Relaxed structures: Y

A uniaxial stress strained pure Y along [11-20]. Positive strain is tensile. The atoms and the rest of the lattice relaxed, so that the only stress is the imposed one.

Y (P63/mmc), relaxed in BLYP (VASP):
{"group": "P6_3/mmc", "cell": {"a": 3.689, "c": 5.72}, "sites": [["Y", "2c", "1/3", "2/3", 0.25]]}

Y (P63/mmc), -1.5% uniaxial strain along [11-20], relaxed in r2SCAN (VASP):
{"group": "Cmcm", "cell": {"a": 3.63, "b": 6.414, "c": 5.719}, "sites": [["Y", "4c", 0, 0.3357, 0.25]]}

Y (P63/mmc), -1.5% uniaxial strain along [11-20], relaxed in PBEsol (Quantum ESPRESSO):
{"group": "Cmcm", "cell": {"a": 3.54, "b": 6.246, "c": 5.613}, "sites": [["Y", "4c", 0, 0.3351, 0.25]]}

Y (P63/mmc), -1.5% uniaxial strain along [11-20], relaxed in r2SCAN+rVV10 (VASP):
{"group": "Cmcm", "cell": {"a": 3.617, "b": 6.392, "c": 5.691}, "sites": [["Y", "4c", 0, 0.3357, 0.25]]}

Y (P63/mmc), -1.5% uniaxial strain along [11-20], relaxed in LDA (CP2K):
{"group": "Cmcm", "cell": {"a": 3.488, "b": 6.156, "c": 5.562}, "sites": [["Y", "4c", 0, 0.3352, 0.25]]}

Y (P63/mmc), -0.75% uniaxial strain along [11-20], relaxed in r2SCAN (VASP):
{"group": "Cmcm", "cell": {"a": 3.657, "b": 6.398, "c": 5.711}, "sites": [["Y", "4c", 0, 0.3345, 0.25]]}

Y (P63/mmc), -0.75% uniaxial strain along [11-20], relaxed in PBEsol (Quantum ESPRESSO):
{"group": "Cmcm", "cell": {"a": 3.567, "b": 6.239, "c": 5.605}, "sites": [["Y", "4c", 0, 0.3342, 0.25]]}

Y (P63/mmc), -0.75% uniaxial strain along [11-20], relaxed in r2SCAN+rVV10 (VASP):
{"group": "Cmcm", "cell": {"a": 3.645, "b": 6.377, "c": 5.683}, "sites": [["Y", "4c", 0, 0.3345, 0.25]]}

Y (P63/mmc), -0.75% uniaxial strain along [11-20], relaxed in LDA (CP2K):
{"group": "Cmcm", "cell": {"a": 3.515, "b": 6.145, "c": 5.552}, "sites": [["Y", "4c", 0, 0.3343, 0.25]]}

Y (P63/mmc), +0.75% uniaxial strain along [11-20], relaxed in r2SCAN (VASP):
{"group": "Cmcm", "cell": {"a": 3.713, "b": 6.367, "c": 5.696}, "sites": [["Y", "4c", 0, 0.3321, 0.75]]}

Y (P63/mmc), +0.75% uniaxial strain along [11-20], relaxed in PBEsol (Quantum ESPRESSO):
{"group": "Cmcm", "cell": {"a": 3.621, "b": 6.215, "c": 5.583}, "sites": [["Y", "4c", 0, 0.3324, 0.75]]}

Y (P63/mmc), +0.75% uniaxial strain along [11-20], relaxed in r2SCAN+rVV10 (VASP):
{"group": "Cmcm", "cell": {"a": 3.7, "b": 6.346, "c": 5.668}, "sites": [["Y", "4c", 0, 0.3322, 0.75]]}

Y (P63/mmc), +0.75% uniaxial strain along [11-20], relaxed in LDA (CP2K):
{"group": "Cmcm", "cell": {"a": 3.568, "b": 6.123, "c": 5.532}, "sites": [["Y", "4c", 0, 0.3324, 0.75]]}

Y (P63/mmc), +1.5% uniaxial strain along [11-20], relaxed in r2SCAN (VASP):
{"group": "Cmcm", "cell": {"a": 3.74, "b": 6.352, "c": 5.688}, "sites": [["Y", "4c", 0, 0.3309, 0.75]]}

Y (P63/mmc), +1.5% uniaxial strain along [11-20], relaxed in PBEsol (Quantum ESPRESSO):
{"group": "Cmcm", "cell": {"a": 3.648, "b": 6.204, "c": 5.574}, "sites": [["Y", "4c", 0, 0.3315, 0.75]]}

Y (P63/mmc), +1.5% uniaxial strain along [11-20], relaxed in BLYP (VASP):
{"group": "Cmcm", "cell": {"a": 3.744, "b": 6.364, "c": 5.701}, "sites": [["Y", "4c", 0, 0.3317, 0.75]]}

Y (P63/mmc), +1.5% uniaxial strain along [11-20], relaxed in r2SCAN+rVV10 (VASP):
{"group": "Cmcm", "cell": {"a": 3.727, "b": 6.329, "c": 5.66}, "sites": [["Y", "4c", 0, 0.3309, 0.75]]}

Y (P63/mmc), +1.5% uniaxial strain along [11-20], relaxed in LDA (CP2K):
{"group": "Cmcm", "cell": {"a": 3.595, "b": 6.111, "c": 5.522}, "sites": [["Y", "4c", 0, 0.3314, 0.75]]}

Y (P63/mmc), +1.5% uniaxial strain along [11-20], other dimensions held, relaxed in r2SCAN (VASP):
{"group": "Cmcm", "cell": {"a": 3.74, "b": 6.383, "c": 5.703}, "sites": [["Y", "4c", 0, 0.3316, 0.75]]}

Y (P63/mmc), +1.5% uniaxial strain along [11-20], other dimensions held, relaxed in PBEsol (Quantum ESPRESSO):
{"group": "Cmcm", "cell": {"a": 3.648, "b": 6.226, "c": 5.593}, "sites": [["Y", "4c", 0, 0.3319, 0.75]]}

Y (P63/mmc), +1.5% uniaxial strain along [11-20], other dimensions held, relaxed in r2SCAN+rVV10 (VASP):
{"group": "Cmcm", "cell": {"a": 3.727, "b": 6.36, "c": 5.675}, "sites": [["Y", "4c", 0, 0.3316, 0.75]]}

Y (P63/mmc), +1.5% uniaxial strain along [11-20], other dimensions held, relaxed in LDA (CP2K):
{"group": "Cmcm", "cell": {"a": 3.595, "b": 6.134, "c": 5.542}, "sites": [["Y", "4c", 0, 0.3319, 0.75]]}
